Relaxed structures: PbTiO3

The amount of Ga in PbTiO3 was varied, by putting it in place of one Pb atom in cells of 40 and 20 atoms. In each cell the atoms and the lattice relaxed.

Ga substituting for Pb in PbTiO3 (P4mm), 12.5% Ga, spin-polarized, relaxed in PBEsol (VASP):
{"group": "I4mm", "cell": {"a": 10.865, "c": 8.67}, "sites": [["Ga", "2a", 0, 0, 0.137], ["O", "8c", 0.1203, 0.1203, 0.2384], ["O", "8c", 0.1255, 0.1255, 0.7452], ["O", "8d", 0, 0.2504, 0.4926], ["O", "8d", 0, 0.2562, 0.9969], ["O", "16e", 0.1259, 0.3737, 0.7459], ["Pb", "2a", 0, 0, 0.5658], ["Pb", "4b", 0, 0.5, 0.0595], ["Pb", "8c", 0.2481, 0.2481, 0.0597], ["Ti", "8d", 0, 0.2473, 0.7954], ["Ti", "8d", 0, 0.2542, 0.2897]]}

Ga substituting for Pb in PbTiO3 (P4mm), 25% Ga, spin-polarized, relaxed in PBEsol (VASP):
{"group": "I4mm", "cell": {"a": 7.635, "c": 8.854}, "sites": [["Ga", "2a", 0, 0, 0.1327], ["O", "8c", 0.236, 0.236, 0.4903], ["O", "8d", 0, 0.2399, 0.2316], ["O", "8d", 0, 0.2582, 0.7504], ["Pb", "2a", 0, 0, 0.5629], ["Pb", "4b", 0, 0.5, 0.0594], ["Ti", "8c", 0.2481, 0.2481, 0.7942]]}
